Relaxed structures: GeSi2O6

Biaxial strain was applied to GeSi2O6 in the (001) plane. Positive strain is tensile. Indices refer to the conventional cell of the ordered crystal (C2). On the hexagonal axes of the simpler crystal in which Si and Ge aren't told apart, (001) is of the type {0001}. The atoms and the rest of the lattice relaxed, so that the only stress is the imposed one.

GeSi2O6 (C2), -0.75% biaxial strain in the (001) plane, relaxed in PBE (VASP):
{"group": "C2", "cell": {"a": 8.741, "b": 4.968, "c": 5.591, "beta": 90.63}, "sites": [["Ge", "2a", 0, 0.5312, 0], ["O", "4c", 0.0661, 0.3285, 0.7658], ["O", "4c", 0.144, 0.7402, 0.1162], ["O", "4c", 0.2124, 0.9324, 0.5515], ["Si", "4c", 0.2316, 0.2333, 0.6628]]}

GeSi2O6 (C2), +0.75% biaxial strain in the (001) plane, relaxed in PBE (VASP):
{"group": "C2", "cell": {"a": 8.873, "b": 5.043, "c": 5.558, "beta": 90.72}, "sites": [["Ge", "2a", 0, 0.5273, 0], ["O", "4c", 0.0704, 0.3254, 0.7702], ["O", "4c", 0.1411, 0.7343, 0.1186], ["O", "4c", 0.2138, 0.9413, 0.546], ["Si", "4c", 0.2333, 0.2353, 0.6632]]}

GeSi2O6 (C2), +1.5% biaxial strain in the (001) plane, relaxed in PBE (VASP):
{"group": "C2", "cell": {"a": 8.939, "b": 5.08, "c": 5.543, "beta": 90.76}, "sites": [["Ge", "2a", 0, 0.5252, 0], ["O", "4c", 0.0726, 0.3234, 0.7729], ["O", "4c", 0.1394, 0.7313, 0.1203], ["O", "4c", 0.2144, 0.9462, 0.5427], ["Si", "4c", 0.2341, 0.2365, 0.6634]]}

GeSi2O6 (C2), +1.5% biaxial strain in the (001) plane, other dimensions held, relaxed in PBE (VASP):
{"group": "C2", "cell": {"a": 8.939, "b": 5.08, "c": 5.576, "beta": 90.7}, "sites": [["Ge", "2a", 0, 0.5242, 0], ["O", "4c", 0.0735, 0.3229, 0.7745], ["O", "4c", 0.1385, 0.7303, 0.1224], ["O", "4c", 0.2145, 0.9478, 0.5411], ["Si", "4c", 0.2347, 0.2369, 0.6633]]}
